Tetragonal La2Pt3ZnSb4 from first principles

La2Pt3ZnSb4 was modelled from La2Ni3ZnSb4 (P-4m2) by replacing Ni by Pt.

How was it computed?
VASP relaxed the cell in PBEsol, with PBE PAW potentials (Zn, Sb, La, Pt), a 450 eV cutoff, Gaussian smearing of 0.1 eV. That geometry also served for the hybrid HSE06 (VASP). A copy was also relaxed with the machine-learned potential MACE-MPA-0 and r2SCAN (VASP).

Computing times, on virtual CPUs of a shared AMD EPYC server
Method | k-points | One run
PBEsol (VASP) | 7×7×3 | 2.3 min on 2 CPUs
r2SCAN (VASP) | 7×7×3 | 1.8 min on 16 CPUs
HSE06 (VASP) | 8×8×4 | 56 min on 16 CPUs
MACE-MPA-0 | n/a | under 1 s on 1 CPU
One run is the wall time to compute the 10-atom cell from scratch, at fixed geometry with those k-points, plus any analysis of its bands, orbitals and charges, which differs between methods. HSE06 (VASP) takes its exact exchange from every second k-point along each axis.

A machine-learned potential finds that this structure, once disturbed, distorts and gains at least 23 meV per atom. HSE06 tends to make a metal's bands too wide and its moments too large, so a GGA is often nearer to measurement. The density of states is a broadened average over interpolated bands, and can be 20% or more from the value at the Fermi level itself.

What does the calculation predict?
Property | PBEsol | HSE06 | MACE-MPA-0 | r2SCAN
Formation energy (eV/atom) | −0.800 | n/a | −0.805 | −0.889
Volume per atom (Å³) | 22.63 | n/a | 23.39 | 23.18
Density of states at E_F (states/eV per atom) | 0.27 | 0.17 | n/a | 0.25

It has no band gap in PBEsol. It has none in HSE06 either.

What is known of its stability?
At 0 K, MACE-MPA-0 finds it unstable, with imaginary vibration at the zone centre (down to 58i cm⁻¹).

Where are the atoms?
The crystal is tetragonal (P-4m2). Its primitive cell in extended XYZ format, in Å:
10
Lattice="3.3306 0 3.3306 3.3306 0 -3.3306 0 10.1995 0" pbc="T T T"
Pt 0 0 0
Pt 1.665 6.333 -1.665
Pt 1.665 3.867 1.665
Zn 3.331 0 0
Sb 3.331 5.1 0
Sb 0 5.1 0
Sb 1.665 8.912 -1.665
Sb 1.665 1.287 1.665
La 1.665 2.472 -1.665
La 1.665 7.727 1.665